Relaxed structures: Ru2IrCo

Films of Ru2IrCo with (100) faces were cut to different thicknesses. Each has the bulk's composition, and bare surfaces. Indices refer to the conventional cell of the ordered crystal (I4/mmm). On the tetragonal axes of the simpler crystal in which Co and Ir aren't told apart, (100) is of the type {110}. The in-plane lattice was held at the bulk's, and all atoms relaxed.

The (100) surface of Ru2IrCo (I4/mmm), 3.7 Å film, relaxed in PBE (VASP):
8
Lattice="7.6082 0 0 0 3.7228 0 0 0 14.8616" pbc="T T F"
Ru 1.902 0 6.579
Ru 5.706 0 6.579
Ir 0 1.861 6.572
Co 3.804 1.861 6.73
Co 0 0 8.131
Ir 3.804 0 8.289
Ru 1.902 1.861 8.282
Ru 5.706 1.861 8.282

The (100) surface of Ru2IrCo (I4/mmm), 5.6 Å film, relaxed in PBE (VASP):
12
Lattice="7.6082 0 0 0 3.7228 0 0 0 16.7231" pbc="T T F"
Ru 1.884 0 6.537
Ru 5.724 0 6.537
Ir 0 1.861 6.594
Co 3.804 1.861 6.655
Co 0 0 8.362
Ir 3.804 0 8.362
Ru 1.918 1.861 8.362
Ru 5.69 1.861 8.362
Ir 0 1.861 10.129
Co 3.804 1.861 10.069
Ru 1.884 0 10.186
Ru 5.724 0 10.186

The (100) surface of Ru2IrCo (I4/mmm), 7.4 Å film, relaxed in PBE (VASP):
16
Lattice="7.6082 0 0 0 3.7228 0 0 0 18.5847" pbc="T T F"
Ru 1.891 0 6.544
Ru 5.717 0 6.544
Ir 0 1.861 6.581
Co 3.804 1.861 6.672
Co 0 0 8.316
Ir 3.804 0 8.329
Ru 1.892 1.861 8.282
Ru 5.716 1.861 8.282
Ru 1.912 0 10.302
Ru 5.697 0 10.302
Ir 0 1.861 10.256
Co 3.804 1.861 10.269
Co 0 0 11.913
Ir 3.804 0 12.003
Ru 1.913 1.861 12.041
Ru 5.695 1.861 12.041
